Relaxed structures: TaNbCo4

In TaNbCo4, one Co atom in 16 was replaced by Mn, Ni or Zn. All runs used one cell of 24 atoms, in which the atoms and the lattice relaxed.

Mn substituting for Co in TaNbCo4 (F-43m), 1 in 16, spin-polarized, relaxed in PBEsol (VASP):
{"group": "R3m", "cell": {"a": 9.417, "c": 11.478}, "sites": [["Co", "9b", 0.0008, 0.5004, 0.6252], ["Co", "9b", 0.0837, 0.1673, 0.7893], ["Co", "9b", 0.1677, 0.0839, 0.4598], ["Co", "18c", 0.0003, 0.2497, 0.1252], ["Mn", "3a", 0, 0, 0.6249], ["Nb", "3a", 0, 0, 0.2488], ["Nb", "9b", 0.168, 0.3359, 0.5843], ["Ta", "3a", 0, 0, 0.9986], ["Ta", "9b", 0.0041, 0.502, 0.0002]]}

Ni substituting for Co in TaNbCo4 (F-43m), 1 in 16, spin-polarized, relaxed in PBEsol (VASP):
{"group": "R3m", "cell": {"a": 9.398, "c": 11.483}, "sites": [["Co", "9b", 0.0832, 0.1665, 0.7929], ["Co", "9b", 0.1671, 0.3342, 0.9585], ["Co", "9b", 0.1672, 0.0836, 0.4578], ["Co", "18c", 0.0002, 0.2504, 0.1246], ["Nb", "3a", 0, 0, 0.2508], ["Nb", "9b", 0.1673, 0.3346, 0.5831], ["Ni", "3a", 0, 0, 0.6253], ["Ta", "3a", 0, 0, 0.0013], ["Ta", "9b", 0.1667, 0.3335, 0.3328]]}

Zn substituting for Co in TaNbCo4 (F-43m), 1 in 16, relaxed in PBEsol (VASP):
{"group": "R3m", "cell": {"a": 9.45, "c": 11.461}, "sites": [["Co", "9b", 0.0838, 0.1676, 0.7948], ["Co", "9b", 0.1673, 0.3346, 0.9583], ["Co", "9b", 0.1684, 0.0842, 0.456], ["Co", "18c", 0.0002, 0.2505, 0.1244], ["Nb", "3a", 0, 0, 0.25], ["Nb", "9b", 0.1694, 0.3389, 0.5838], ["Ta", "3a", 0, 0, 0.0017], ["Ta", "9b", 0.0049, 0.5025, 0.9993], ["Zn", "3a", 0, 0, 0.6251]]}
